Monoclinic InGaAl2S6 from first principles

InGaAl2S6 was built from InGaAl2O6 (Pm; itself made from Al2O3 by substitution) by replacing O by S.

How was it computed?
Quantum ESPRESSO relaxed the cell in PBEsol, with GBRV 1.5 ultrasoft PBEsol pseudopotentials, cutoffs of 50 Ry for the orbitals and 400 Ry for the density, and Gaussian smearing of 0.02 eV. That geometry also served for the hybrid PBE0@PBE (GPAW). A copy was also relaxed with the machine-learned potential MACE-MPA-0.

Computing times, on virtual CPUs of a shared server
Method | k-points | One run
PBEsol (Quantum ESPRESSO) | 5×7×2 | not given
r2SCAN (GPAW) | 5×7×2 | 6 min on 6 CPUs
PBE0@PBE (GPAW) | 3×4×1 | 1.8 min on 2 CPUs
MACE-MPA-0 | n/a | under 1 s on 1 CPU
One run is the wall time to compute the 10-atom cell from scratch, at fixed geometry with those k-points, plus any analysis of its bands, orbitals and charges, which differs between methods.

The cell's proportions changed by 34% as it relaxed. The formation energy's elemental references include the S8 molecule.

Where are the atoms?
data_InGaAl2S6
_symmetry_space_group_name_H-M 'Pm'
_symmetry_Int_Tables_number 6
_cell_length_a 5.806
_cell_length_b 3.661
_cell_length_c 10.695
_cell_angle_alpha 90
_cell_angle_beta 90.3
_cell_angle_gamma 90
loop_
_atom_site_label
_atom_site_fract_x
_atom_site_fract_y
_atom_site_fract_z
S1 0.8817 0.5 0.3003
S2 0.8043 0 0.9851
S3 0.806 0 0.6685
S4 0.3586 0 0.1716
S5 0.3075 0.5 0.8428
S6 0.3004 0.5 0.5268
Al1 0.5627 0.5 0.6742
Al2 0.064 0 0.8376
Ga1 0.9632 0 0.1722
In1 0.4517 0.5 0.321

What does the calculation predict?
Method | Band gap (eV) | Formation energy (eV/atom) | Volume per atom (Å³) | Bulk modulus (GPa)
PBEsol | 1.41 | −0.802 | 22.73 | n/a
PBE0@PBE | 3.31 | n/a | n/a | n/a
MACE-MPA-0 | n/a | −0.793 | 24.37 | 29

In PBEsol the gap is direct; the valence edge is mainly S p; the conduction edge is mainly In s and S p.

What is known of its stability?
At 0 K, MACE-MPA-0 finds no imaginary vibration in a supercell of 80 atoms.